Relaxed structures: Pd3NiSe6

In Pd3NiSe6, one Se atom in 24 (site 1 of 2) was replaced by S or Br. All runs used one cell of 40 atoms, in which the atoms and the lattice relaxed.

Pd3NiSe6 (R3), relaxed in r2SCAN+rVV10:
{"group": "R3", "cell": {"a": 6.384, "c": 16.443}, "sites": [["Ni", "3a", 0, 0, 0.0015], ["Pd", "3a", 0, 0, 0.196], ["Pd", "3a", 0, 0, 0.4999], ["Pd", "3a", 0, 0, 0.694], ["Se", "9b", 0.0048, 0.704, 0.0937], ["Se", "9b", 0.0123, 0.36, 0.2654]]}

Pd3NiSe6 (R3), relaxed in HSE06:
{"group": "R3", "cell": {"a": 6.396, "c": 16.355}, "sites": [["Ni", "3a", 0, 0, 0.998], ["Pd", "3a", 0, 0, 0.306], ["Pd", "3a", 0, 0, 0.4999], ["Pd", "3a", 0, 0, 0.8047], ["Se", "9b", 0.0283, 0.3488, 0.0677], ["Se", "9b", 0.0396, 0.6715, 0.5732]]}

Pd3NiSe6 (R3), relaxed in HSE12s:
{"group": "R3", "cell": {"a": 6.382, "c": 16.357}, "sites": [["Ni", "3a", 0, 0, 0.9973], ["Pd", "3a", 0, 0, 0.3065], ["Pd", "3a", 0, 0, 0.4994], ["Pd", "3a", 0, 0, 0.8053], ["Se", "9b", 0.0278, 0.3487, 0.0676], ["Se", "9b", 0.0394, 0.6715, 0.5733]]}

S substituting for Se (site 1 of 2) in Pd3NiSe6 (R3), 1 in 24, relaxed in r2SCAN:
40
Lattice="-0.0019 7.3904 5.5381 -6.3843 -3.6753 5.5129 6.3827 -3.6766 5.5101" pbc="T T T"
Se 0.966 -2.047 3.958
Se -2.265 0.183 3.969
Se 1.285 1.879 3.973
Pd -0.006 0.004 5.081
Se -4.262 -3.815 6.63
Se 2.124 -3.817 6.631
Se 5.427 -1.718 6.615
Se -4.391 0.099 6.645
Se -0.918 -1.773 6.66
Se 1.997 0.089 6.653
Se -1.089 1.673 6.673
Se 2.256 3.77 6.658
Se -1.192 5.628 6.658
Pd -3.19 -1.827 7.793
Pd 3.167 -1.822 7.826
Pd -0.006 3.688 7.806
Pd -3.196 -5.507 8.266
Pd 0.044 -0.041 8.322
Se 0.97 -5.698 9.469
Se -2.26 -3.475 9.483
S 1.335 -1.808 9.484
Se -2.212 -0.195 9.49
Se 4.163 -0.182 9.493
Se 0.923 2.028 9.499
Se -5.464 2.053 9.5
Se -1.905 3.733 9.495
Se 4.478 3.745 9.497
Pd 0.037 -3.605 10.546
Pd -3.195 1.865 10.594
Pd 3.188 1.87 10.595
Ni -0.007 -7.331 10.997
Ni -3.19 -1.817 11.014
Ni 3.146 -1.825 10.965
Ni -0.004 3.708 11.023
Se -1.056 -1.949 12.147
Se 2.253 0.094 12.163
Se -1.2 1.953 12.171
Pd -0.003 0.04 13.32
Pd -0.009 -3.649 13.783
Pd 3.187 1.877 13.798

S substituting for Se (site 1 of 2) in Pd3NiSe6 (R3), 1 in 24, relaxed in PBEsol:
40
Lattice="-0.0017 7.3756 5.3855 -6.3724 -3.6676 5.3602 6.3699 -3.6681 5.357" pbc="T T T"
Pd -3.186 -1.833 2.691
Pd 3.181 -1.826 2.695
Se 0.963 -2.048 3.847
Se -2.266 0.184 3.862
Se 1.287 1.879 3.865
Pd -0.007 0.005 4.917
Ni 3.189 1.855 5.379
Se -4.257 -3.809 6.444
Se 2.119 -3.81 6.444
Se 5.415 -1.708 6.424
Se -0.913 -1.769 6.476
Se -4.385 0.102 6.462
Se 1.99 0.094 6.469
Se -1.094 1.661 6.496
Se 2.255 3.762 6.474
Se -1.188 5.62 6.473
Pd -3.185 -1.823 7.548
Pd 3.159 -1.818 7.583
Pd -0.007 3.677 7.561
Pd 0.048 -0.049 8.119
Pd 6.362 0.026 8.06
Se 0.969 -5.688 9.207
Se -2.261 -3.466 9.223
S 1.339 -1.8 9.221
Se -2.207 -0.2 9.227
Se 4.157 -0.187 9.234
Se 0.915 2.023 9.239
Se -5.461 2.05 9.242
Se -1.897 3.728 9.234
Se 4.472 3.743 9.237
Pd 0.041 -3.589 10.222
Pd -3.19 1.861 10.276
Pd 3.182 1.867 10.278
Ni -0.009 -7.311 10.722
Ni 3.138 -1.818 10.689
Ni -0.004 3.701 10.747
Se -1.056 -1.947 11.81
Se 2.254 0.093 11.83
Se -1.2 1.953 11.834
Pd -0.003 0.041 12.924

S substituting for Se (site 1 of 2) in Pd3NiSe6 (R3), 1 in 24, relaxed in r2SCAN+rVV10:
40
Lattice="-0.0021 7.3716 5.492 -6.3683 -3.6657 5.4669 6.3666 -3.6671 5.464" pbc="T T T"
Pd 3.179 -1.826 2.732
Se 0.965 -2.038 3.924
Se -2.257 0.178 3.936
Se 1.277 1.874 3.94
Pd -0.006 0.004 5.038
Se -4.255 -3.801 6.575
Se 2.116 -3.803 6.576
Se -0.916 -1.774 6.606
Se 5.411 -1.718 6.559
Se -4.375 0.1 6.591
Se 1.997 0.091 6.599
Se -1.091 1.671 6.62
Se 2.249 3.755 6.604
Se -1.184 5.615 6.603
Pd -3.182 -1.822 7.724
Pd -0.007 3.678 7.736
Pd 3.16 -1.817 7.755
Pd 0.044 -0.043 8.256
Se 0.97 -5.679 9.39
Se -2.253 -3.47 9.404
S 1.328 -1.803 9.404
Se -2.204 -0.191 9.41
Se 4.156 -0.178 9.414
Se -5.449 2.044 9.421
Se 0.922 2.018 9.42
Se -1.905 3.724 9.416
Se 4.461 3.736 9.418
Pd 0.038 -3.594 10.454
Pd -3.188 1.86 10.504
Pd 3.18 1.865 10.505
Ni -0.008 -7.312 10.906
Ni -3.182 -1.812 10.922
Ni 3.139 -1.82 10.876
Ni -0.004 3.698 10.932
Se -1.057 -1.94 12.046
Se 2.247 0.088 12.063
Se -1.193 1.949 12.071
Pd -0.003 0.04 13.205
Pd -0.009 -3.64 13.669
Pd 3.179 1.872 13.684

S substituting for Se (site 1 of 2) in Pd3NiSe6 (R3), 1 in 24, relaxed in HSE06:
40
Lattice="-0.0035 7.3871 5.4665 -6.3782 -3.6716 5.4408 6.3738 -3.6731 5.4346" pbc="T T T"
Se 0.958 -2.054 3.906
Se -2.269 0.191 3.918
Se 1.293 1.878 3.924
Pd -0.007 0.004 5.01
Se -4.246 -3.816 6.537
Se 2.132 -3.818 6.535
Se 5.417 -1.699 6.522
Se -0.919 -1.76 6.566
Se -4.397 0.095 6.559
Se 1.982 0.085 6.561
Se -1.081 1.665 6.581
Se 2.253 3.78 6.568
Se -1.203 5.62 6.569
Pd -3.187 -1.824 7.698
Pd 3.16 -1.817 7.729
Pd -0.009 3.686 7.709
Pd -3.194 -5.5 8.155
Pd 0.039 -0.039 8.205
Se 0.962 -5.7 9.35
Se -2.264 -3.462 9.364
S 1.343 -1.807 9.36
Se -2.216 -0.202 9.369
Se 4.151 -0.189 9.374
Se 0.913 2.036 9.376
Se -5.468 2.062 9.384
Se -1.896 3.731 9.373
Se 4.479 3.746 9.376
Pd 0.035 -3.6 10.409
Pd -3.194 1.866 10.454
Pd 3.181 1.87 10.454
Ni 3.139 -1.825 10.812
Ni -3.19 -1.813 10.861
Ni -0.006 3.706 10.867
Se -1.049 -1.949 11.984
Se 2.247 0.109 12.001
Se -1.211 1.949 12.009
Pd -0.006 0.044 13.153
Pd -0.014 -3.642 13.6
Pd 3.179 1.88 13.612
Ni -0.014 0.063 16.309

S substituting for Se (site 1 of 2) in Pd3NiSe6 (R3), 1 in 24, relaxed in HSE12s:
40
Lattice="-0.0087 7.3814 5.4734 -6.3632 -3.6613 5.4437 6.353 -3.6655 5.4291" pbc="T T T"
Se 0.952 -2.047 3.905
Se -2.265 0.187 3.917
Se 1.285 1.875 3.925
Pd -0.01 0.005 5.02
Se -4.235 -3.801 6.534
Se 2.123 -3.805 6.527
Se 5.396 -1.694 6.521
Se -0.922 -1.755 6.567
Se -4.386 0.1 6.568
Se 1.974 0.088 6.565
Se -1.085 1.673 6.574
Se 2.239 3.777 6.571
Se -1.202 5.618 6.576
Pd -3.183 -1.816 7.711
Pd 3.147 -1.808 7.737
Pd -0.016 3.687 7.722
Pd -3.191 -5.484 8.148
Pd 0.03 -0.03 8.199
Se 0.954 -5.682 9.35
Se -2.263 -3.452 9.367
S 1.338 -1.801 9.364
Se -2.215 -0.193 9.374
Se 4.132 -0.178 9.376
Se 0.902 2.037 9.38
Se -5.459 2.064 9.393
Se -1.899 3.731 9.379
Se 4.459 3.746 9.378
Pd 0.03 -3.589 10.421
Pd -3.191 1.871 10.469
Pd 3.164 1.876 10.465
Ni 3.123 -1.817 10.799
Ni -3.189 -1.803 10.852
Ni -0.014 3.708 10.859
Se -1.052 -1.933 11.983
Se 2.23 0.119 12.005
Se -1.213 1.956 12.016
Pd -0.014 0.055 13.168
Pd -0.023 -3.626 13.595
Pd 3.16 1.888 13.606
Ni -0.025 0.075 16.301

Br substituting for Se (site 1 of 2) in Pd3NiSe6 (R3), 1 in 24, relaxed in r2SCAN:
40
Lattice="0.0006 7.3397 5.5193 -6.4182 -3.7183 5.5856 6.413 -3.7146 5.5819" pbc="T T T"
Pd -3.194 -1.852 2.792
Pd 0.006 3.666 2.79
Se 0.994 -2.083 4.016
Se -2.254 0.177 3.95
Se 1.308 1.848 3.987
Pd 0.003 -0.024 5.074
Ni -3.168 1.783 5.553
Se -0.981 -1.796 6.641
Se -1.066 1.68 6.647
Se -4.283 -3.885 6.741
Se 2.144 -3.871 6.704
Se 5.492 -1.83 6.734
Se -4.406 0.033 6.719
Se 2.002 0.049 6.672
Se 2.267 3.735 6.662
Se -1.191 5.567 6.661
Pd 3.242 -1.851 7.829
Pd 0.002 3.652 7.833
Pd -3.214 -1.883 7.878
Pd -0.06 0.002 8.246
Pd 3.214 5.47 8.314
Se -5.47 1.98 9.547
Se 0.936 1.976 9.523
Se -1.906 3.654 9.537
Se 4.509 3.654 9.543
Se 0.985 -5.796 9.628
Se -2.281 -3.559 9.582
Br 1.173 -1.881 9.557
Se -2.228 -0.256 9.568
Se 4.202 -0.273 9.587
Pd -3.206 1.792 10.668
Pd 3.213 1.773 10.663
Pd -0.057 -3.791 10.782
Ni -3.219 -1.906 11.111
Ni -6.412 3.611 11.089
Ni 0.006 3.616 11.055
Se -1.117 -2.072 12.33
Se 2.277 0.003 12.269
Se -1.188 1.852 12.253
Pd 0.004 -0.07 13.443

Br substituting for Se (site 1 of 2) in Pd3NiSe6 (R3), 1 in 24, relaxed in PBEsol:
40
Lattice="-0.0001 7.3181 5.3702 -6.4031 -3.7085 5.4371 6.3983 -3.7059 5.4333" pbc="T T T"
Pd 3.208 -1.865 2.742
Pd -3.189 -1.849 2.736
Pd 0.007 3.655 2.733
Se -2.254 0.181 3.843
Se 0.998 -2.085 3.917
Se 1.311 1.847 3.882
Pd 0.004 -0.022 4.913
Ni -3.173 1.774 5.423
Ni 3.192 1.806 5.41
Ni 0.005 7.304 5.385
Se 2.139 -3.867 6.523
Se -0.981 -1.794 6.452
Se -4.399 0.038 6.54
Se 1.992 0.052 6.495
Se -1.069 1.673 6.468
Se 2.263 3.725 6.483
Se -1.193 5.551 6.481
Se -4.277 -3.881 6.567
Se 5.484 -1.831 6.559
Pd -3.205 -1.878 7.639
Pd 3.227 -1.847 7.594
Pd 0.001 3.642 7.597
Pd -0.062 -0.009 8.043
Se -2.278 -3.544 9.327
Br 1.183 -1.878 9.297
Se -2.219 -0.266 9.32
Se 4.193 -0.281 9.329
Se -5.459 1.978 9.29
Se 0.929 1.968 9.265
Se -1.897 3.647 9.285
Se 4.506 3.645 9.288
Se 0.988 -5.787 9.379
Pd 3.204 1.766 10.349
Pd -3.197 1.785 10.359
Pd -0.055 -3.777 10.474
Ni 0.008 3.6 10.79
Se 2.274 0.002 11.939
Se -1.186 1.849 11.926
Se -1.119 -2.069 12.008
Pd 0.006 -0.068 13.054

Br substituting for Se (site 1 of 2) in Pd3NiSe6 (R3), 1 in 24, relaxed in r2SCAN+rVV10:
40
Lattice="-0.0002 7.323 5.477 -6.3987 -3.7057 5.5383 6.3949 -3.7037 5.5351" pbc="T T T"
Pd -3.186 -1.845 2.769
Pd 0.007 3.658 2.771
Se -2.247 0.175 3.918
Se 0.995 -2.073 3.982
Se 1.301 1.846 3.955
Pd 0.003 -0.022 5.03
Ni -3.164 1.781 5.504
Se 2.135 -3.854 6.648
Se -0.978 -1.794 6.586
Se 2 0.053 6.619
Se -1.068 1.683 6.592
Se 2.259 3.723 6.611
Se -1.184 5.556 6.609
Se -4.273 -3.868 6.686
Se 5.477 -1.831 6.684
Se -4.387 0.038 6.665
Pd -3.201 -1.874 7.81
Pd 3.23 -1.844 7.762
Pd 0.001 3.645 7.766
Pd -0.058 0.003 8.181
Pd 3.204 5.46 8.25
Se 0.934 1.969 9.445
Se 0.986 -5.773 9.547
Se -2.27 -3.549 9.503
Br 1.17 -1.874 9.478
Se 4.191 -0.264 9.507
Se -2.216 -0.248 9.491
Se -5.451 1.975 9.471
Se -1.905 3.649 9.46
Se 4.492 3.65 9.467
Pd -3.196 1.792 10.579
Pd 3.202 1.773 10.574
Pd -0.055 -3.777 10.693
Ni -3.208 -1.896 11.021
Ni -6.393 3.606 11.002
Ni 0.006 3.611 10.968
Se -1.116 -2.058 12.231
Se 2.268 0.001 12.17
Se -1.178 1.854 12.154
Pd 0.005 -0.065 13.329

Br substituting for Se (site 1 of 2) in Pd3NiSe6 (R3), 1 in 24, relaxed in HSE06:
40
Lattice="0.0019 7.3033 5.4313 -6.4247 -3.7217 5.5241 6.4201 -3.7168 5.522" pbc="T T T"
Pd 0.01 3.642 2.743
Pd -3.187 -1.852 2.759
Se -2.25 0.185 3.895
Se 1.319 1.831 3.937
Se 0.995 -2.102 3.981
Pd 0.002 -0.036 5.01
Ni -3.178 1.771 5.46
Se -0.991 -1.795 6.548
Se 2.163 -3.885 6.63
Se 5.5 -1.82 6.641
Se -4.424 0.005 6.636
Se 1.989 0.029 6.581
Se -1.063 1.643 6.565
Se 2.263 3.722 6.563
Se -1.193 5.529 6.558
Se -4.285 -3.9 6.672
Pd 3.242 -1.865 7.74
Pd 0.003 3.617 7.734
Pd -3.219 -1.897 7.793
Pd -0.057 -0.031 8.145
Pd 3.218 5.428 8.193
Se -5.475 1.96 9.419
Se 0.938 1.954 9.396
Se -1.894 3.617 9.416
Se 4.529 3.62 9.417
Se 0.988 -5.81 9.533
Se -2.292 -3.561 9.469
Br 1.162 -1.902 9.45
Se -2.237 -0.291 9.458
Se 4.212 -0.31 9.473
Pd 3.224 1.739 10.524
Pd -3.21 1.761 10.532
Pd -0.056 -3.795 10.654
Ni 0.01 3.574 10.9
Ni -3.222 -1.928 10.966
Se 2.289 -0.012 12.115
Se -1.196 1.809 12.091
Se -1.12 -2.105 12.194
Pd 0.008 -0.101 13.283
Ni 0.011 -0.142 16.448

Br substituting for Se (site 1 of 2) in Pd3NiSe6 (R3), 1 in 24, relaxed in HSE12s:
40
Lattice="0.04 7.2543 5.4338 -6.3802 -3.6807 5.4609 6.5183 -3.7137 5.5976" pbc="T T T"
Pd 0.031 3.632 2.739
Se -2.209 0.189 3.889
Se 1.062 -2.085 3.999
Se 1.353 1.849 3.979
Pd 0.061 -0.02 5.025
Ni -3.114 1.76 5.472
Se -0.944 -1.786 6.516
Se -4.401 0.005 6.549
Se -1.132 5.46 6.52
Se -4.242 -3.863 6.648
Se 2.08 -0.001 6.569
Se -0.915 1.63 6.646
Se 2.356 3.686 6.607
Se 2.271 -3.884 6.675
Se 5.59 -1.817 6.734
Pd -3.167 -1.875 7.762
Pd 3.337 -1.883 7.804
Pd 0.113 3.589 7.785
Pd 0.044 -0.041 8.136
Pd -3.113 5.409 8.161
Se -2.184 -3.521 9.43
Br 1.196 -1.901 9.355
Se -2.164 -0.273 9.406
Se -5.396 1.971 9.372
Se -1.813 3.626 9.425
Se 1.093 -5.774 9.545
Se 4.32 -0.349 9.525
Se 1.078 1.934 9.452
Se 4.64 3.598 9.489
Pd -3.121 1.763 10.513
Pd 3.354 1.699 10.582
Pd 0.048 -3.766 10.658
Ni -3.104 -1.902 10.917
Ni 0.129 3.556 10.906
Se -1.073 1.772 12.051
Se -1.002 -2.081 12.192
Se 2.432 -0.038 12.158
Pd 0.146 -0.107 13.305
Pd -3.058 1.7 13.684
Ni 0.182 -0.139 16.461
